LaSnPd2 (P4/mmm)

LaSnPd2 was derived from LaPb3 (Pm-3m) by replacing 33.3% of the Pb by Sn in an ordered pattern, then replacing Pb by Pd.

How was it computed?
The geometry is from PBE (VASP, 450 eV cutoff) under symmetry constraints. Values from the machine-learned potential PET-MAD-S 1.6 and r2SCAN (VASP) follow a separate relaxation.

Computing times, on virtual CPUs of a shared server
Method | k-points | One run
PBE (VASP) | 8×8×8 | 63 s on 1 CPU
r2SCAN (VASP) | 8×8×8 | 2.7 min on 1 CPU
PET-MAD-S 1.6 | n/a | under 1 s on 1 CPU
One run is the wall time to compute the 4-atom cell from scratch, at fixed geometry with those k-points, plus any analysis of its bands, orbitals and charges, which differs between methods.

The cell's proportions changed by 31% as it relaxed. A machine-learned potential finds that this structure, once disturbed, distorts and gains at least 164 meV per atom. The density of states is a broadened average over interpolated bands, and can be 20% or more from the value at the Fermi level itself. The Fermi velocity is from interpolated bands, which at times puts it 10 to 20% too low.

Where are the atoms?
Tetragonal, P4/mmm (No. 123), with a = 4.852 Å, c = 3.713 Å
La 1a (0, 0, 0)
Sn 1c (1/2, 1/2, 0)
Pd 2e (0, 1/2, 1/2)

What does the calculation predict?
Property | Method and value
Formation energy (eV/atom) | PBE gives −0.660, PET-MAD-S 1.6 gives −0.695
Volume per atom (Å³) | PBE gives 21.85, PET-MAD-S 1.6 gives 21.45, r2SCAN gives 21.44
Bulk modulus (GPa) | PBE gives 85, PET-MAD-S 1.6 gives 82, r2SCAN gives 92
Density of states at E_F (states/eV per atom) | PBE gives 0.54, r2SCAN gives 0.49
Shear modulus (GPa) | PBE gives 18, PET-MAD-S 1.6 gives 16, r2SCAN gives 17
Debye temperature from elasticity (K) | PBE gives 169, PET-MAD-S 1.6 gives 162, r2SCAN gives 166
Highest phonon at Γ (cm⁻¹) | PBE gives 135, PET-MAD-S 1.6 gives 149
Mean Fermi velocity (10⁵ m/s) | PBE gives 5.3, r2SCAN gives 5.7

It has no band gap in PBE.

What is known of its stability?
At 0 K, PBE finds it unstable, with imaginary vibration at the zone centre (down to 32i cm⁻¹).